Relaxed structures: NbIrCo4

In NbIrCo4, one Co atom in 16 was replaced by Mn or Ni. All runs used one cell of 24 atoms, in which the atoms and the lattice relaxed.

NbIrCo4 (F-43m), spin-polarized, relaxed in HISS:
{"group": "F-43m", "cell": {"a": 6.8}, "sites": [["Co", "16e", 0.1268, 0.1268, 0.6268], ["Ir", "4c", 0.25, 0.25, 0.25], ["Nb", "4a", 0, 0, 0]]}

NbIrCo4 (F-43m), spin-polarized, relaxed in HSE06:
{"group": "F-43m", "cell": {"a": 6.742}, "sites": [["Co", "16e", 0.1283, 0.1283, 0.6283], ["Ir", "4c", 0.25, 0.25, 0.25], ["Nb", "4a", 0, 0, 0]]}

Mn substituting for Co in NbIrCo4 (F-43m), 1 in 16, spin-polarized, relaxed in r2SCAN:
{"group": "R3m", "cell": {"a": 9.449, "c": 11.576}, "sites": [["Co", "9b", 0.0834, 0.1667, 0.545], ["Co", "9b", 0.1673, 0.0836, 0.2067], ["Co", "9b", 0.1675, 0.3349, 0.7086], ["Co", "18c", 0.0005, 0.2501, 0.8744], ["Ir", "3a", 0, 0, 0.751], ["Ir", "9b", 0.0002, 0.5001, 0.7491], ["Mn", "3a", 0, 0, 0.3764], ["Nb", "3a", 0, 0, 0.9996], ["Nb", "9b", 0, 0.5, 0.9993]]}

Mn substituting for Co in NbIrCo4 (F-43m), 1 in 16, spin-polarized, relaxed in PBEsol:
{"group": "R3m", "cell": {"a": 9.348, "c": 11.363}, "sites": [["Co", "9b", 0.0023, 0.5012, 0.6243], ["Co", "9b", 0.0837, 0.1674, 0.7907], ["Co", "9b", 0.1653, 0.0826, 0.4584], ["Co", "18c", 0.0841, 0.4166, 0.7923], ["Ir", "3a", 0, 0, 0.2501], ["Ir", "9b", 0.167, 0.334, 0.5835], ["Mn", "3a", 0, 0, 0.6219], ["Nb", "3a", 0, 0, 0.9999], ["Nb", "9b", 0.0034, 0.5017, 0.0011]]}

Mn substituting for Co in NbIrCo4 (F-43m), 1 in 16, spin-polarized, relaxed in HSE06:
{"group": "R3m", "cell": {"a": 9.568, "c": 11.77}, "sites": [["Co", "9b", 0.0001, 0.5001, 0.3724], ["Co", "9b", 0.0849, 0.1697, 0.5453], ["Co", "9b", 0.1764, 0.0882, 0.2036], ["Co", "18c", 0.0866, 0.4155, 0.5428], ["Ir", "3a", 0, 0, 0.7495], ["Ir", "9b", 0.1681, 0.3361, 0.083], ["Mn", "3a", 0, 0, 0.3765], ["Nb", "3a", 0, 0, 0.0062], ["Nb", "9b", 0.168, 0.336, 0.3325]]}

Ni substituting for Co in NbIrCo4 (F-43m), 1 in 16, spin-polarized, relaxed in r2SCAN:
{"group": "R3m", "cell": {"a": 9.397, "c": 11.634}, "sites": [["Co", "9b", 0.0008, 0.5004, 0.3756], ["Co", "9b", 0.0832, 0.1663, 0.5425], ["Co", "9b", 0.1663, 0.0831, 0.2071], ["Co", "18c", 0.0003, 0.2504, 0.875], ["Ir", "3a", 0, 0, 0.7499], ["Ir", "9b", 0.0003, 0.5001, 0.7496], ["Nb", "3a", 0, 0, 0.9995], ["Nb", "9b", 0.0048, 0.5024, 0.9999], ["Ni", "3a", 0, 0, 0.3766]]}

Ni substituting for Co in NbIrCo4 (F-43m), 1 in 16, spin-polarized, relaxed in PBEsol:
{"group": "R3m", "cell": {"a": 9.312, "c": 11.44}, "sites": [["Co", "9b", 0.0011, 0.5006, 0.3758], ["Co", "9b", 0.0827, 0.1654, 0.5423], ["Co", "9b", 0.1669, 0.0834, 0.2072], ["Co", "18c", 0.0007, 0.2507, 0.875], ["Ir", "3a", 0, 0, 0.7501], ["Ir", "9b", 0.0012, 0.5006, 0.7494], ["Nb", "3a", 0, 0, 0.0003], ["Nb", "9b", 0.0021, 0.501, 0.9999], ["Ni", "3a", 0, 0, 0.3758]]}

Ni substituting for Co in NbIrCo4 (F-43m), 1 in 16, spin-polarized, relaxed in HSE06:
{"group": "R3m", "cell": {"a": 9.491, "c": 11.806}, "sites": [["Co", "9b", 0.0024, 0.5012, 0.374], ["Co", "9b", 0.0841, 0.1682, 0.5433], ["Co", "9b", 0.1632, 0.0816, 0.2032], ["Co", "18c", 0.0834, 0.4139, 0.5441], ["Ir", "3a", 0, 0, 0.7499], ["Ir", "9b", 0.1687, 0.3374, 0.0833], ["Nb", "3a", 0, 0, 0.9935], ["Nb", "9b", 0.0123, 0.5062, 0.0013], ["Ni", "3a", 0, 0, 0.3767]]}
